Relaxed structures: MoN

One point defect at a time was put into MoN: N vacancy (site 2 of 2); N interstitial. The perfect cell has 32 atoms. Its lattice was held, and the atoms relaxed.

A neutral N interstitial in MoN (P63mc), 32-atom cell, relaxed in PBEsol (Quantum ESPRESSO):
{"group": "P3m1", "cell": {"a": 5.674, "c": 11.246}, "sites": [["Mo", "1b", "1/3", "2/3", 0.2415], ["Mo", "1b", "1/3", "2/3", 0.494], ["Mo", "1b", "1/3", "2/3", 0.7431], ["Mo", "1b", "1/3", "2/3", 0.9788], ["Mo", "3d", 0.3165, 0.1582, 0.7488], ["Mo", "3d", 0.3176, 0.1588, 0.254], ["Mo", "3d", 0.3501, 0.1751, 0.5032], ["Mo", "3d", 0.3532, 0.1766, 0.0013], ["N", "1a", 0, 0, 0.1169], ["N", "1a", 0, 0, 0.6178], ["N", "1c", "2/3", "1/3", 0.177], ["N", "1c", "2/3", "1/3", 0.3787], ["N", "1c", "2/3", "1/3", 0.8649], ["N", "3d", 0.0024, 0.5012, 0.6241], ["N", "3d", 0.0519, 0.526, 0.1048], ["N", "3d", 0.1618, 0.3235, 0.8701], ["N", "3d", 0.1657, 0.3314, 0.3733]]}
